Sc2Zr3Ni2 (C2/m)

The starting structure is a calculated one from the Alexandria database (agm005552844).

How was it computed?
We optimised the atoms and lattice with plane-wave r2SCAN in our DFT code, keeping the symmetry. We then ran the hybrid HSE06 (our DFT code) on the result. For comparison we relaxed it with PBEsol (our DFT code) and the machine-learned potential PET-OMat-S.

Computing times, on virtual CPUs of a shared Intel Xeon server
Method | k-points | One run
r2SCAN (our DFT code) | 12×12×5 | 4 min on 8 CPUs
r2SCAN (VASP) | 12×12×5 | not given
PBEsol (our DFT code) | 12×12×5 | 3.2 min on 8 CPUs
r2SCAN+rVV10 (our DFT code) | 12×12×5 | 91 s on 4 CPUs
HSE06 (our DFT code) | 11×11×5 | 4.2 min on 16 CPUs
HISS (our DFT code) | 11×11×5 | 2.6 min on 16 CPUs
PET-OMat-S | n/a | under 1 s on 1 CPU
One run is the wall time to compute the 7-atom cell from scratch, at fixed geometry with those k-points, plus any analysis of its bands, orbitals and charges, which differs between methods.

The properties listed below are for a state with no moment on Ni. HSE06 tends to make a metal's bands too wide and its moments too large, so a GGA is often nearer to measurement. The density of states is a broadened average over interpolated bands, and can be 20% or more from the value at the Fermi level itself.

What does the calculation predict?
Property | Method and value
Formation energy (eV/atom) | r2SCAN gives −0.258, PBEsol gives −0.267, PET-OMat-S gives −0.253
Volume per atom (Å³) | r2SCAN gives 19.76, PBEsol gives 19.05, PET-OMat-S gives 19.79
Bulk modulus (GPa) | PET-OMat-S gives 86
Density of states at E_F (states/eV per atom) | r2SCAN gives 1.00, HSE06 gives 0.70, PBEsol gives 1.05

It has no band gap in r2SCAN, and the states at the Fermi level are mainly Zr d and Sc d. It has none in HSE06 or HISS either.

What is known of its stability?
At 0 K, PET-OMat-S finds no imaginary vibration in a supercell of 56 atoms.

Where are the atoms?
The crystal is monoclinic (C2/m). Its primitive cell in extended XYZ format, in Å:
7
Lattice="5.5447 -1.6497 0.0096 5.5447 1.6497 0.0096 -3.1253 0 7.5569" pbc="T T T"
Sc 3.201 0 1.472
Sc 4.763 0 6.104
Ni 1.337 0 5.91
Ni 6.628 0 1.666
Zr 0 0 0
Zr -0.094 0 3.314
Zr 8.058 0 4.262